Relaxed structures: Sn

In pure Sn, every Sn atom was replaced by Si, Ag, In or Pt. Each began in the structure of Sn, and the atoms and the lattice relaxed within its symmetry.

Sn (R-3m), relaxed in SOGGA (VASP):
{"group": "R-3m", "cell": {"a": 3.315, "c": 24.443}, "sites": [["Sn", "3a", 0, 0, 0], ["Sn", "6c", 0, 0, 0.2228]]}

Sn (R-3m), relaxed in optB86b-vdW (VASP):
{"group": "R-3m", "cell": {"a": 3.373, "c": 24.819}, "sites": [["Sn", "3a", 0, 0, 0], ["Sn", "6c", 0, 0, 0.2232]]}

Sn (R-3m), relaxed in HISS+SOC (our DFT code):
{"group": "R-3m", "cell": {"a": 3.358, "c": 24.73}, "sites": [["Sn", "3a", 0, 0, 0], ["Sn", "6c", 0, 0, 0.2228]]}

Sn (R-3m), relaxed in rev-vdW-DF2 (CP2K):
{"group": "R-3m", "cell": {"a": 3.464, "c": 25.494}, "sites": [["Sn", "3a", 0, 0, 0], ["Sn", "6c", 0, 0, 0.2235]]}

Si (R-3m), unstable to distortion according to a learned potential, relaxed in r2SCAN (our DFT code):
{"group": "R-3m", "cell": {"a": 2.62, "c": 20.977}, "sites": [["Si", "3a", 0, 0, 0], ["Si", "6c", 0, 0, 0.2219]]}

Si (R-3m), unstable to distortion according to a learned potential, relaxed in PBEsol (our DFT code):
{"group": "R-3m", "cell": {"a": 2.639, "c": 20.986}, "sites": [["Si", "3a", 0, 0, 0], ["Si", "6c", 0, 0, 0.222]]}

Si (R-3m), unstable to distortion according to a learned potential, relaxed in SOGGA (VASP):
{"group": "R-3m", "cell": {"a": 2.625, "c": 20.725}, "sites": [["Si", "3a", 0, 0, 0], ["Si", "6c", 0, 0, 0.2221]]}

Si (R-3m), unstable to distortion according to a learned potential, relaxed in HSE06 (our DFT code) (doubtful: it relaxed to a cell whose proportions differ from the given one's by over 8%):
{"group": "R-3m", "cell": {"a": 2.735, "c": 19.636}, "sites": [["Si", "3a", 0, 0, 0], ["Si", "6c", 0, 0, 0.223]]}

Si (R-3m), unstable to distortion according to a learned potential, relaxed in HISS+SOC (our DFT code) (doubtful: it relaxed to a cell whose proportions differ from the given one's by over 8%):
{"group": "R-3m", "cell": {"a": 2.713, "c": 19.487}, "sites": [["Si", "3a", 0, 0, 0], ["Si", "6c", 0, 0, 0.2229]]}

Si (R-3m), unstable to distortion according to a learned potential, relaxed in rev-vdW-DF2 (CP2K):
{"group": "R-3m", "cell": {"a": 2.671, "c": 21.513}, "sites": [["Si", "3a", 0, 0, 0], ["Si", "6c", 0, 0, 0.2217]]}

Ag (R-3m), relaxed in r2SCAN (our DFT code):
{"group": "R-3m", "cell": {"a": 2.884, "c": 21.599}, "sites": [["Ag", "3a", 0, 0, 0], ["Ag", "6c", 0, 0, 0.2223]]}

Ag (R-3m), relaxed in SOGGA (VASP):
{"group": "R-3m", "cell": {"a": 2.837, "c": 21.172}, "sites": [["Ag", "3a", 0, 0, 0], ["Ag", "6c", 0, 0, 0.2223]]}

Ag (R-3m), relaxed in HSE06 (our DFT code):
{"group": "R-3m", "cell": {"a": 2.911, "c": 21.736}, "sites": [["Ag", "3a", 0, 0, 0], ["Ag", "6c", 0, 0, 0.2223]]}

Ag (R-3m), relaxed in HISS+SOC (our DFT code):
{"group": "R-3m", "cell": {"a": 2.91, "c": 21.738}, "sites": [["Ag", "3a", 0, 0, 0], ["Ag", "6c", 0, 0, 0.2223]]}

Ag (R-3m), relaxed in rev-vdW-DF2 (CP2K):
{"group": "R-3m", "cell": {"a": 2.898, "c": 21.665}, "sites": [["Ag", "3a", 0, 0, 0], ["Ag", "6c", 0, 0, 0.2223]]}

In (R-3m), relaxed in r2SCAN (our DFT code):
{"group": "R-3m", "cell": {"a": 3.353, "c": 24.351}, "sites": [["In", "3a", 0, 0, 0], ["In", "6c", 0, 0, 0.2219]]}

In (R-3m), relaxed in SOGGA (VASP):
{"group": "R-3m", "cell": {"a": 3.297, "c": 23.989}, "sites": [["In", "3a", 0, 0, 0], ["In", "6c", 0, 0, 0.222]]}

In (R-3m), relaxed in HSE06 (our DFT code):
{"group": "R-3m", "cell": {"a": 3.403, "c": 24.119}, "sites": [["In", "3a", 0, 0, 0], ["In", "6c", 0, 0, 0.2215]]}

In (R-3m), relaxed in HISS+SOC (our DFT code):
{"group": "R-3m", "cell": {"a": 3.388, "c": 23.906}, "sites": [["In", "3a", 0, 0, 0], ["In", "6c", 0, 0, 0.2216]]}

In (R-3m), relaxed in rev-vdW-DF2 (CP2K):
{"group": "R-3m", "cell": {"a": 3.406, "c": 24.594}, "sites": [["In", "3a", 0, 0, 0], ["In", "6c", 0, 0, 0.2218]]}

Pt (R-3m), relaxed in SOGGA (VASP):
{"group": "R-3m", "cell": {"a": 2.736, "c": 20.655}, "sites": [["Pt", "3a", 0, 0, 0], ["Pt", "6c", 0, 0, 0.2227]]}

Pt (R-3m), relaxed in optB86b-vdW (VASP):
{"group": "R-3m", "cell": {"a": 2.767, "c": 20.967}, "sites": [["Pt", "3a", 0, 0, 0], ["Pt", "6c", 0, 0, 0.2226]]}

Pt (R-3m), relaxed in HISS+SOC (our DFT code):
{"group": "R-3m", "cell": {"a": 2.715, "c": 21.269}, "sites": [["Pt", "3a", 0, 0, 0], ["Pt", "6c", 0, 0, 0.2226]]}
